Crystal record: Ru3RhAu4 (C222)

Ru3RhAu4 was derived from RhPt (I41/amd) by replacing Pt by Au, then replacing 75% of the Rh by Ru in an ordered pattern.

Structure relaxed by PBEsol in a DFT program. Relaxed separately: the machine-learned potential PET-OMat-S and r2SCAN.

Computing times, on virtual CPUs of a shared AMD EPYC server
Method | k-points | One run
PBEsol | 8×8×6 | 72 s on 1 CPU
r2SCAN | 8×8×6 | 1.8 min on 1 CPU
PET-OMat-S | n/a | under 1 s on 1 CPU
One run is the wall time to compute the 8-atom cell from scratch, at fixed geometry with those k-points, plus any analysis of its bands, orbitals and charges, which differs between methods.

The density of states is a broadened average over interpolated bands, and can be 20% or more from the value at the Fermi level itself.

Orthorhombic, C222 (No. 21), with a = 5.525 Å, b = 7.884 Å, c = 5.529 Å
Ru 4k (1/4, 1/4, 0.242), 2b (0, 1/2, 0)
Rh 2d (0, 0, 1/2)
Au 2a (0, 0, 0), 2c (0, 1/2, 1/2), 4k (1/4, 1/4, 0.746)

At 0 K, PBEsol finds no imaginary vibration at the zone centre. In PBEsol it is unstable against its elements.

Property | PBEsol | PET-OMat-S | r2SCAN
Formation energy (eV/atom) | 0.350 | 0.354 | 0.373
Volume per atom (Å³) | 15.05 | 15.69 | 15.36
Bulk modulus (GPa) | 247 | 197 | 230
Density of states within 0.4 eV of E_F (states/eV per atom) | 1.19 | n/a | 1.13
Shear modulus (GPa) | 82 | 63 | 71
Debye temperature from elasticity (K) | 302 | 267 | 284

It has no band gap in PBEsol, and the states at the Fermi level are mainly Ru d.